Al4TiO8 (C2/m)

This crystal was built from Ga4TiO8 (C2/m) by replacing Ga by Al.

We optimised the atoms and lattice with plane-wave HSE06 in our DFT code, keeping the symmetry. For comparison we relaxed it with r2SCAN (our DFT code), the machine-learned potential SevenNet-0 and r2SCAN+rVV10 (our DFT code).

Computing times, on virtual CPUs of a shared AMD EPYC server
Method | k-points | One run
HSE06 (our DFT code) | 5×5×5 | 55 s on 2 CPUs
r2SCAN (our DFT code) | 9×9×9 | 92 s on 1 CPU
r2SCAN+rVV10 (our DFT code) | 9×9×9 | 63 s on 1 CPU
HLE17 (VASP) | 9×9×9 | not given
HSEsol (our DFT code) | 5×5×5 | 49 s on 2 CPUs
SevenNet-0 | n/a | under 1 s on 1 CPU
One run is the wall time to compute the 13-atom cell from scratch, at fixed geometry with those k-points, plus any analysis of its bands, orbitals and charges, which differs between methods. Semilocal runs correct the energies, forces and stresses of HSE06 (our DFT code) and HSEsol (our DFT code) for a coarse k-mesh, and a single run's time leaves them out.

The HSE06 k-mesh is coarse, which can put its gap about 0.05 eV off.

Monoclinic, C2/m (No. 12), with a = 11.722 Å, b = 2.931 Å, c = 9.225 Å, β = 123.8°
O 4i (0.1045, 0, 0.685), 4i (0.1699, 0, 0.225), 4i (0.3560, 0, 0.543), 4i (0.4403, 0, 0.084)
Ti 2a (0, 0, 0)
Al 4i (0.2384, 0, 0.633), 4i (0.4638, 0, 0.290)

Ti has 6 O at 1.92 to 1.96 Å.

Band gap (eV): HSE06 gives 4.26, r2SCAN gives 2.91, r2SCAN+rVV10 gives 2.91
Formation energy (eV/atom): HSE06 gives −3.152, r2SCAN gives −3.294, SevenNet-0 gives −3.045, r2SCAN+rVV10 gives −3.341
Volume per atom (Å³): HSE06 gives 10.13, r2SCAN gives 10.17, SevenNet-0 gives 10.49, r2SCAN+rVV10 gives 10.10
Bulk modulus (GPa): SevenNet-0 gives 164
Harmonic-mean hole mass (m_e): r2SCAN gives 3.89, r2SCAN+rVV10 gives 3.74
Shear modulus (GPa): SevenNet-0 gives 82
Debye temperature from elasticity (K): SevenNet-0 gives 739

In HSE06 the gap is nearly direct. The hybrid HSEsol in our DFT code disagrees on the shear modulus, giving 107 GPa.

At 0 K, HSE06 finds no imaginary vibration at the zone centre.